Crystal record: Ti12ZnSn3 (Im-3m)

Ti12ZnSn3 was derived from Ti3Sn (Pm-3m) by replacing 25% of the Sn by Zn in an ordered pattern.

Method
VASP relaxed the cell in r2SCAN, with PBE PAW potentials (Ti_sv, Zn, Sn_d), a 450 eV cutoff, Gaussian smearing of 0.1 eV. That geometry also served for the hybrid HSE06 (VASP). A copy was also relaxed with PBEsol (VASP) and the machine-learned potential MACE-MPA-0.

Computing times, on virtual CPUs of a shared Intel Xeon server
Method | k-points | One run
r2SCAN (VASP) | 5×5×5 | 2.3 min on 6 CPUs
PBEsol (VASP) | 5×5×5 | 3.7 min on 1 CPU
HSE06 (VASP) | 6×6×6 | 86 min on 16 CPUs
MACE-MPA-0 | n/a | under 1 s on 1 CPU
One run is the wall time to compute the 16-atom cell from scratch, at fixed geometry with those k-points, plus any analysis of its bands, orbitals and charges, which differs between methods. HSE06 (VASP) takes its exact exchange from every second k-point along each axis.

HSE06 tends to make a metal's bands too wide and its moments too large, so a GGA is often nearer to measurement. The density of states is a broadened average over interpolated bands, and can be 20% or more from the value at the Fermi level itself.

Structure
data_Ti12ZnSn3
_symmetry_space_group_name_H-M 'Im-3m'
_symmetry_Int_Tables_number 229
_cell_length_a 8.234
_cell_length_b 8.234
_cell_length_c 8.234
_cell_angle_alpha 90
_cell_angle_beta 90
_cell_angle_gamma 90
loop_
_atom_site_label
_atom_site_fract_x
_atom_site_fract_y
_atom_site_fract_z
Ti1 0 0.2468 0.2468
Zn1 0 0 0
Sn1 0 0 0.5

Properties
Formation energy (eV/atom): r2SCAN gives −0.249, PBEsol gives −0.274, MACE-MPA-0 gives −0.236
Volume per atom (Å³): r2SCAN gives 17.44, PBEsol gives 16.85, MACE-MPA-0 gives 17.54
Bulk modulus (GPa): MACE-MPA-0 gives 109
Density of states within 0.4 eV of E_F (states/eV per atom): r2SCAN gives 1.27, HSE06 gives 0.87, PBEsol gives 1.35

It has no band gap in r2SCAN, and the states at the Fermi level are mainly Ti d. It has none in HSE06 either.

Stability
At 0 K, MACE-MPA-0 finds no imaginary vibration at the zone centre. Its r2SCAN energy of mixing from Ti3Sn and Ti3Zn in the Pm-3m structure is +4 meV/atom.